Relaxed structures: CuMnO2

Biaxial strain was applied to CuMnO2 in the (100) plane. Positive strain is tensile. The atoms and the rest of the lattice relaxed, so that the only stress is the imposed one.

CuMnO2 (P-1), spin-polarized, relaxed in vdW-DF-cx (SIESTA):
{"group": "P-1", "cell": {"a": 2.852, "b": 3.047, "c": 5.875, "alpha": 100.12, "beta": 90.72, "gamma": 116.9}, "sites": [["Cu", "1f", 0.5, 0, 0.5], ["Mn", "1a", 0, 0, 0], ["O", "2i", 0.3985, 0.7924, 0.18]]}

CuMnO2 (P-1), -1.2% biaxial strain in the (100) plane, spin-polarized, relaxed in PBEsol (VASP):
{"group": "P-1", "cell": {"a": 2.861, "b": 3.047, "c": 5.797, "alpha": 78.08, "beta": 89.64, "gamma": 63.74}, "sites": [["Cu", "1f", 0.5, 0, 0.5], ["Mn", "1a", 0, 0, 0], ["O", "2i", 0.3987, 0.197, 0.1795]]}

CuMnO2 (P-1), -1.2% biaxial strain in the (100) plane, spin-polarized, relaxed in vdW-DF-cx (SIESTA):
{"group": "P-1", "cell": {"a": 2.865, "b": 3.009, "c": 5.807, "alpha": 79.87, "beta": 89.58, "gamma": 63.75}, "sites": [["Cu", "1f", 0.5, 0, 0.5], ["Mn", "1a", 0, 0, 0], ["O", "2i", 0.3893, 0.216, 0.1797]]}

CuMnO2 (P-1), +1.2% biaxial strain in the (100) plane, spin-polarized, relaxed in PBEsol (VASP):
{"group": "P-1", "cell": {"a": 2.829, "b": 3.101, "c": 5.939, "alpha": 77.04, "beta": 88.97, "gamma": 63.32}, "sites": [["Cu", "1f", 0.5, 0, 0.5], ["Mn", "1a", 0, 0, 0], ["O", "2i", 0.4081, 0.1794, 0.1816]]}

CuMnO2 (P-1), +1.2% biaxial strain in the (100) plane, spin-polarized, relaxed in vdW-DF-cx (SIESTA):
{"group": "P-1", "cell": {"a": 2.839, "b": 3.076, "c": 5.948, "alpha": 78.28, "beta": 88.33, "gamma": 62.67}, "sites": [["Cu", "1f", 0.5, 0, 0.5], ["Mn", "1a", 0, 0, 0], ["O", "2i", 0.3947, 0.1986, 0.1807]]}

CuMnO2 (P-1), +2.4% biaxial strain in the (100) plane, spin-polarized, relaxed in PBEsol (VASP):
{"group": "P-1", "cell": {"a": 2.813, "b": 3.091, "c": 6.009, "alpha": 76.45, "beta": 88.54, "gamma": 64.47}, "sites": [["Cu", "1f", 0.5, 0, 0.5], ["Mn", "1a", 0, 0, 0], ["O", "2i", 0.4116, 0.1709, 0.1828]]}

CuMnO2 (P-1), +2.4% biaxial strain in the (100) plane, spin-polarized, relaxed in vdW-DF-cx (SIESTA):
{"group": "P-1", "cell": {"a": 2.826, "b": 3.062, "c": 6.018, "alpha": 77.32, "beta": 87.49, "gamma": 63.83}, "sites": [["Cu", "1f", 0.5, 0, 0.5], ["Mn", "1a", 0, 0, 0], ["O", "2i", 0.3959, 0.19, 0.1814]]}

CuMnO2 (P-1), +2.4% biaxial strain in the (100) plane, other dimensions held, spin-polarized, relaxed in PBEsol (VASP):
{"group": "P-1", "cell": {"a": 2.86, "b": 3.138, "c": 6.009, "alpha": 77.58, "beta": 89.55, "gamma": 63.34}, "sites": [["Cu", "1f", 0.5, 0, 0.5], ["Mn", "1a", 0, 0, 0], ["O", "2i", 0.4165, 0.1685, 0.1822]]}

CuMnO2 (P-1), +2.4% biaxial strain in the (100) plane, other dimensions held, spin-polarized, relaxed in vdW-DF-cx (SIESTA):
{"group": "P-1", "cell": {"a": 2.867, "b": 3.116, "c": 6.018, "alpha": 79.08, "beta": 89.18, "gamma": 62.69}, "sites": [["Cu", "1f", 0.5, 0, 0.5], ["Mn", "1a", 0, 0, 0], ["O", "2i", 0.4032, 0.1902, 0.181]]}
